Tetragonal Sc5IrZn4 from first principles

The starting structure is a calculated one from the Alexandria database (agm003645048).

Structure relaxed by r2SCAN in our DFT code. Also run on that structure: the hybrid HSE06 (our DFT code). Relaxed separately: PBEsol (our DFT code) and the machine-learned potential MACE-MPA-0.

Computing times, on virtual CPUs of a shared AMD EPYC server
Method | k-points | One run
r2SCAN (our DFT code) | 10×10×2 | 62 s on 1 CPU
r2SCAN (VASP) | 10×10×2 | not given
PBEsol (our DFT code) | 10×10×2 | 35 s on 1 CPU
r2SCAN+rVV10 (our DFT code) | 10×10×2 | 38 s on 1 CPU
HSE06 (our DFT code) | 10×10×2 | 57 s on 6 CPUs
MACE-MPA-0 | n/a | under 1 s on 1 CPU
One run is the wall time to compute the 10-atom cell from scratch, at fixed geometry with those k-points, plus any analysis of its bands, orbitals and charges, which differs between methods.

HSE06 tends to make a metal's bands too wide and its moments too large, so a GGA is often nearer to measurement. The density of states is a broadened average over interpolated bands, and can be 20% or more from the value at the Fermi level itself.

The crystal is tetragonal (P4/mmm). Its primitive cell in fractional coordinates:
a, b, c = 3.297, 3.297, 16.607 Å; α, β, γ = 90°, 90°, 90°
Sc 0 0 0
Sc 0 0 0.2028
Sc 0 0 0.7972
Sc 0 0 0.4067
Sc 0 0 0.5933
Zn 0.5 0.5 0.1009
Zn 0.5 0.5 0.8991
Zn 0.5 0.5 0.3035
Zn 0.5 0.5 0.6965
Ir 0.5 0.5 0.5

Property | r2SCAN | HSE06 | PBEsol | MACE-MPA-0
Formation energy (eV/atom) | −0.571 | n/a | −0.513 | −0.516
Volume per atom (Å³) | 18.06 | n/a | 17.61 | 18.21
Bulk modulus (GPa) | n/a | n/a | 96 | 74
Density of states at E_F (states/eV per atom) | 0.68 | 0.51 | 0.81 | n/a
Highest phonon at Γ (cm⁻¹) | n/a | n/a | 274 | 220

It has no band gap in r2SCAN, and the states at the Fermi level are mainly Sc d. It has none in HSE06 either.

At 0 K, PBEsol finds no imaginary vibration at the zone centre.